Crystal record: Fe7P6As (Cmc21)

The starting structure is that of NiP (Cmc21), with Ni replaced by Fe, and the P on one of its sites replaced by As.

VASP relaxed the atoms and the lattice in PBE, with PBE PAW potentials (P, Fe_pv, As), a 520 eV cutoff, Gaussian smearing of 0.1 eV and 5×5×5 k-points along the computed cell's own vectors. The spins are collinear and spin–orbit coupling is left out, so no moment has an orbital part. An atom's moment is the part within a sphere round it, so the atoms' moments needn't add up to the cell's. In a test, such moments on V to Ni lay typically 0.2 to 0.4 μB from measured ordered moments. In a test, a search of spin orders like the one below ended with antiparallel spins for three in four known antiferromagnets, and with parallel ones for seven in eight ferromagnets.

Computing times, on virtual CPUs of a shared server
Method | k-points | Work | Runs | Total CPU time
PBE (VASP) | 5×5×5 | 1 cell of 28 atoms, relaxed | 6 | 13 h
A total includes any relaxation, mostly from another method's geometry, and further runs for band edges, spin states, other properties or references, whose cells and meshes can differ.

A machine-learned potential finds that the relaxed structure, once disturbed, distorts and gains about 6 meV per atom or more. The PBE formation energy is against the pure elements, each relaxed by the same method, and has no fitted corrections. In a test on known compounds, such values lay typically 0.05 eV per atom from measured enthalpies, and over 0.18 in one case of ten. It doesn't show whether the crystal is stable against other compounds.

The crystal is orthorhombic (Cmc21). Its 28-atom cell in POSCAR format:
Fe7P6As
1.0
0 0 -5.173
0 -5.8323 0
-10.9787 2.9161 0
P Fe As
12 14 2
Direct
0.9044 0.2541 0.1432
0.9044 0.1108 0.8568
0.4044 0.7459 0.8568
0.4044 0.8892 0.1432
0.7912 0.5503 0.7147
0.7912 0.8357 0.2853
0.2912 0.4497 0.2853
0.2912 0.1643 0.7147
0.8954 0.3955 0.424
0.8954 0.9716 0.576
0.3954 0.6045 0.576
0.3954 0.0284 0.424
0.5988 0.5296 0.1578
0.5988 0.3718 0.8422
0.0988 0.4704 0.8422
0.0988 0.6282 0.1578
0.6059 0.9066 0.7181
0.6059 0.1885 0.2819
0.1059 0.0934 0.2819
0.1059 0.8115 0.7181
0.5867 0.2472 0.5871
0.5867 0.6601 0.4129
0.0867 0.7528 0.4129
0.0867 0.3399 0.5871
0.1046 0.9511 0
0.6046 0.0489 0
0.794 0.6674 0
0.294 0.3326 0

Spin moments in μB, in the same order of atoms:
PBE: 0.00 0.00 0.00 0.00 0.00 0.00 0.00 0.00 0.00 0.00 0.00 0.00 −0.24 −0.24 0.24 0.24 −0.59 −0.59 0.59 0.59 −0.73 −0.73 0.73 0.73 0.79 −0.79 0.00 0.00

Net spin moment of the 28-atom cell: PBE gives 0.00 μB
Formation energy: PBE gives −0.508 eV/atom
Volume: PBE gives 11.83 Å³ per atom

In PBE the state given has antiparallel spins that cancel, and no gap or one of under 0.1 eV. Its spins started with sizes of 3 μB on some of the Fe. The crystal was first relaxed from a start with parallel spins, and two other patterns of signs were then tried at that geometry. The lower lay 6 meV per atom of Fe below the first state, so it was relaxed in its turn and is the one given. The first had parallel spins, with a net moment of 5.35 μB for this cell. So small a difference leaves the true order open. The relaxation kept the symmetry of the atoms and their starting spins. Any distortions of under 0.02 Å were then averaged out.